Relaxed structures: Zr7C3N4

One point defect at a time was put into Zr7C3N4: Zr vacancy (site 1 of 4); N interstitial. The perfect cell has 42 atoms. Its lattice was held, and the atoms relaxed.

Zr7C3N4 (C2/m), relaxed in r2SCAN+SOC:
{"group": "C2/m", "cell": {"a": 5.686, "b": 3.283, "c": 18.857, "beta": 95.79}, "sites": [["C", "2d", 0, 0.5, 0.5], ["C", "4i", 0.0712, 0, 0.2136], ["N", "4i", 0.1438, 0.5, 0.9316], ["N", "4i", 0.2144, 0, 0.6434], ["Zr", "2a", 0, 0, 0], ["Zr", "4i", 0.072, 0.5, 0.7164], ["Zr", "4i", 0.1428, 0, 0.4291], ["Zr", "4i", 0.214, 0.5, 0.1425]]}

A neutral Zr vacancy (site 1 of 4) in Zr7C3N4 (C2/m), 42-atom cell, relaxed in r2SCAN:
41
Lattice="4.9228 -2.8422 -0.0011 0.0003 5.6848 0.0005 -1.644 0.9492 18.7686" pbc="T T T"
Zr 0 0 0
Zr 3.281 -0.002 0
Zr 1.642 2.845 0
N 1.647 -0.951 1.278
N -0.006 1.891 1.279
N 3.282 1.903 1.279
Zr 3.28 -1.894 2.691
Zr 1.64 0.946 2.679
Zr 0.001 3.791 2.68
C -0.003 0.002 4.012
C 3.281 -0.004 4.012
C 1.644 2.846 4.012
Zr 1.64 -0.947 5.333
Zr 0 1.895 5.332
Zr 3.281 1.895 5.332
N 3.277 -1.892 6.703
N 1.639 0.943 6.701
N 0.003 3.793 6.701
Zr -0.008 0.004 8.07
Zr 3.286 0.003 8.07
Zr 1.641 2.837 8.07
C 1.64 -0.947 9.378
C -0.001 1.896 9.382
C 3.281 1.895 9.381
Zr 3.249 -1.876 10.775
Zr 1.639 0.912 10.777
Zr 0.03 3.809 10.777
N -0.114 0.066 12.003
N 3.393 0.066 12.002
N 1.639 2.713 12.003
Zr -0.003 1.895 13.415
Zr 3.28 1.898 13.415
C 3.367 -1.944 14.822
C 1.638 1.051 14.823
C -0.091 3.741 14.824
Zr 0.036 -0.021 16.017
Zr 3.24 -0.022 16.015
Zr 1.639 2.89 16.016
N 1.639 -0.946 17.47
N -0.004 1.897 17.504
N 3.278 1.897 17.503

A neutral Zr vacancy (site 1 of 4) in Zr7C3N4 (C2/m), 42-atom cell, relaxed in PBEsol:
41
Lattice="4.8868 -2.8214 -0.0017 0.0004 5.6434 0.0009 -1.6338 0.9433 18.6009" pbc="T T T"
N 1.633 -0.943 1.274
N -0.006 1.878 1.275
N 3.258 1.888 1.274
Zr 1.628 0.94 2.646
Zr 0 3.763 2.647
Zr 3.256 -1.88 2.656
C -0.003 0.002 3.975
C 3.256 -0.002 3.975
C 1.631 2.824 3.975
Zr 1.628 -0.94 5.291
Zr -0.001 1.882 5.291
Zr 3.257 1.882 5.29
N 3.253 -1.878 6.642
N 1.627 0.936 6.641
N 0.003 3.767 6.641
Zr -0.008 0.005 7.993
Zr 3.262 0.004 7.992
Zr 1.628 2.817 7.993
C 1.627 -0.939 9.294
C -0.001 1.882 9.303
C 3.256 1.882 9.302
Zr 3.223 -1.861 10.682
Zr 1.626 0.905 10.684
Zr 0.03 3.783 10.685
N -0.102 0.059 11.9
N 3.355 0.06 11.899
N 1.627 2.708 11.9
Zr -0.004 1.882 13.296
Zr 3.255 1.885 13.295
C 3.331 -1.923 14.679
C 1.625 1.033 14.681
C -0.082 3.72 14.682
Zr 0.031 -0.018 15.889
Zr 3.218 -0.018 15.886
Zr 1.626 2.865 15.887
N 1.625 -0.938 17.302
N -0.005 1.885 17.334
N 3.252 1.884 17.333
Zr 3.252 -1.877 18.597
Zr 1.624 0.942 18.597
Zr -0.003 3.766 18.598

A neutral Zr vacancy (site 1 of 4) in Zr7C3N4 (C2/m), 42-atom cell, relaxed in r2SCAN+SOC:
41
Lattice="4.9238 -2.8428 -0.0011 0.0002 5.6859 0.0006 -1.6445 0.9494 18.7615" pbc="T T T"
Zr 0 0 0
Zr 3.281 -0.002 0
Zr 1.642 2.845 0
N 1.647 -0.951 1.278
N -0.006 1.892 1.278
N 3.283 1.903 1.278
Zr 3.28 -1.894 2.689
Zr 1.641 0.946 2.678
Zr 0.001 3.792 2.679
C -0.003 0.002 4.011
C 3.281 -0.004 4.01
C 1.644 2.846 4.011
Zr 1.641 -0.947 5.331
Zr 0 1.896 5.33
Zr 3.282 1.896 5.33
N 3.278 -1.892 6.701
N 1.64 0.943 6.698
N 0.003 3.794 6.699
Zr -0.008 0.005 8.067
Zr 3.287 0.003 8.067
Zr 1.641 2.838 8.067
C 1.64 -0.947 9.375
C -0.001 1.896 9.379
C 3.282 1.896 9.378
Zr 3.249 -1.876 10.771
Zr 1.639 0.912 10.773
Zr 0.03 3.81 10.773
N -0.115 0.066 11.999
N 3.394 0.067 11.998
N 1.64 2.713 11.998
Zr -0.003 1.895 13.41
Zr 3.281 1.898 13.409
C 3.368 -1.945 14.817
C 1.638 1.051 14.818
C -0.091 3.741 14.818
Zr 0.036 -0.021 16.01
Zr 3.24 -0.022 16.009
Zr 1.639 2.891 16.01
N 1.639 -0.946 17.463
N -0.004 1.898 17.498
N 3.279 1.897 17.497

A neutral N interstitial in Zr7C3N4 (C2/m), 42-atom cell, relaxed in r2SCAN:
43
Lattice="4.9228 -2.8422 -0.0011 0.0003 5.6848 0.0005 -1.644 0.9492 18.7686" pbc="T T T"
N 1.641 -0.948 1.247
N 0 1.895 1.244
N 3.282 1.895 1.244
Zr 3.282 -1.895 2.624
Zr 1.64 0.95 2.625
Zr -0.002 3.79 2.625
C 0.012 -0.007 3.943
C 3.269 -0.006 3.942
C 1.639 2.857 3.943
Zr 1.641 -0.947 5.292
Zr -0.001 1.895 5.264
Zr 3.281 1.896 5.264
N 3.375 -1.948 6.556
N 1.641 1.057 6.556
N -0.095 3.735 6.556
Zr -0.115 0.067 8.024
Zr 3.391 0.066 8.022
Zr 1.639 2.715 8.023
N 1.637 -0.945 8.15
C -0.001 1.897 9.399
C 3.28 1.896 9.399
C 1.642 -0.948 9.534
Zr 3.299 -1.905 10.775
Zr 1.64 0.971 10.775
Zr -0.021 3.779 10.776
N -0.002 0.001 12.097
N 3.281 0.002 12.094
N 1.639 2.843 12.095
Zr 1.639 -0.946 13.446
Zr -0.002 1.896 13.465
Zr 3.28 1.897 13.465
C 3.28 -1.894 14.77
C 1.639 0.949 14.77
C -0.002 3.791 14.771
Zr 0 0 16.082
Zr 3.279 0 16.08
Zr 1.64 2.846 16.08
N 1.637 -0.945 17.466
N -0.003 1.895 17.469
N 3.281 1.897 17.468
Zr 3.276 -1.891 18.739
Zr 1.64 0.95 18.739
Zr -0.002 3.79 18.74

A neutral N interstitial in Zr7C3N4 (C2/m), 42-atom cell, relaxed in PBEsol:
43
Lattice="4.8868 -2.8214 -0.0017 0.0004 5.6434 0.0009 -1.6338 0.9433 18.6009" pbc="T T T"
N 1.63 -0.941 1.245
N -0.001 1.881 1.243
N 3.258 1.882 1.242
Zr 3.257 -1.88 2.594
Zr 1.628 0.942 2.595
Zr -0.001 3.762 2.596
C 0.012 -0.007 3.91
C 3.245 -0.005 3.909
C 1.628 2.836 3.91
Zr -0.001 1.881 5.22
Zr 3.258 1.882 5.219
Zr 1.629 -0.94 5.261
N 3.341 -1.929 6.498
N 1.629 1.041 6.499
N -0.087 3.713 6.5
Zr -0.123 0.071 7.949
Zr 3.374 0.071 7.946
Zr 1.625 2.686 7.947
N 1.625 -0.938 8.055
C -0.003 1.884 9.323
C 3.255 1.883 9.322
C 1.628 -0.94 9.426
Zr 3.274 -1.89 10.683
Zr 1.626 0.966 10.684
Zr -0.023 3.752 10.684
N -0.003 0.002 11.989
N 3.255 0.003 11.987
N 1.625 2.823 11.987
Zr 1.625 -0.938 13.319
Zr -0.004 1.883 13.338
Zr 3.254 1.884 13.338
C 3.254 -1.879 14.637
C 1.626 0.942 14.638
C -0.003 3.765 14.639
Zr -0.001 0.001 15.946
Zr 3.253 0.001 15.944
Zr 1.626 2.826 15.945
N 1.623 -0.937 17.301
N -0.004 1.882 17.304
N 3.255 1.885 17.304
Zr 3.251 -1.877 18.571
Zr 1.626 0.943 18.571
Zr -0.004 3.764 18.572

A neutral N interstitial in Zr7C3N4 (C2/m), 42-atom cell, relaxed in r2SCAN+SOC:
43
Lattice="4.9238 -2.8428 -0.0011 0.0002 5.6859 0.0006 -1.6445 0.9494 18.7615" pbc="T T T"
N 1.642 -0.948 1.246
N 0 1.895 1.244
N 3.282 1.896 1.243
Zr 3.282 -1.895 2.623
Zr 1.64 0.95 2.624
Zr -0.002 3.79 2.624
C 0.013 -0.007 3.942
C 3.269 -0.006 3.941
C 1.64 2.857 3.942
Zr 1.641 -0.947 5.291
Zr -0.001 1.896 5.262
Zr 3.282 1.896 5.262
N 3.376 -1.949 6.554
N 1.641 1.058 6.553
N -0.096 3.736 6.554
Zr -0.115 0.066 8.021
Zr 3.391 0.066 8.019
Zr 1.639 2.716 8.02
N 1.637 -0.945 8.145
C -0.002 1.897 9.396
C 3.28 1.896 9.395
C 1.642 -0.948 9.529
Zr 3.3 -1.905 10.771
Zr 1.64 0.972 10.771
Zr -0.021 3.78 10.772
N -0.002 0.001 12.092
N 3.281 0.002 12.089
N 1.639 2.843 12.09
Zr 1.639 -0.947 13.441
Zr -0.002 1.896 13.46
Zr 3.28 1.897 13.459
C 3.28 -1.894 14.764
C 1.639 0.949 14.765
C -0.002 3.792 14.765
Zr 0 0 16.077
Zr 3.279 0 16.074
Zr 1.64 2.846 16.074
N 1.637 -0.945 17.46
N -0.003 1.896 17.462
N 3.281 1.898 17.462
Zr 3.276 -1.892 18.732
Zr 1.64 0.95 18.732
Zr -0.003 3.79 18.732
